Relaxed structures: CoO2

A uniaxial stress strained a sheet of CoO2 in its plane, at right angles to a shortest lattice vector. Positive strain is tensile. The atoms and the rest of the lattice relaxed, so that the only stress is the imposed one.

A sheet of CoO2, spin-polarized, relaxed in PBEsol (GPAW):
3
Lattice="2.4148 -1.3942 0 0 2.7884 0 0 0 14.8558" pbc="T T F"
O 1.61 0 6.494
Co 0 0 7.428
O 0.805 1.394 8.362

A sheet of CoO2, +0.8% uniaxial strain in its plane, at right angles to a shortest lattice vector, spin-polarized, relaxed in PBEsol (GPAW):
3
Lattice="2.4342 -1.3904 0 0 2.7809 0 0 0 14.8558" pbc="T T F"
O 1.619 0 6.498
Co 0 0 7.428
O 0.815 1.39 8.358

A sheet of CoO2, +1.6% uniaxial strain in its plane, at right angles to a shortest lattice vector, spin-polarized, relaxed in PBEsol (GPAW):
3
Lattice="2.4535 -1.3867 0 0 2.7734 0 0 0 14.8558" pbc="T T F"
O 1.628 0 6.502
Co 0 0 7.428
O 0.826 1.387 8.354

A sheet of CoO2, +3.2% uniaxial strain in its plane, at right angles to a shortest lattice vector, spin-polarized, relaxed in PBEsol (GPAW):
3
Lattice="2.4921 -1.3796 0 0 2.7592 0 0 0 14.8558" pbc="T T F"
O 1.648 0 6.509
Co 0 0 7.428
O 0.844 1.38 8.347

A sheet of CoO2, +3.2% uniaxial strain in its plane, at right angles to a shortest lattice vector, other dimensions held, spin-polarized, relaxed in PBEsol (GPAW):
3
Lattice="2.4921 -1.3942 0 0 2.7884 0 0 0 14.8558" pbc="T T F"
O 1.652 0 6.517
Co 0 0 7.428
O 0.84 1.394 8.338
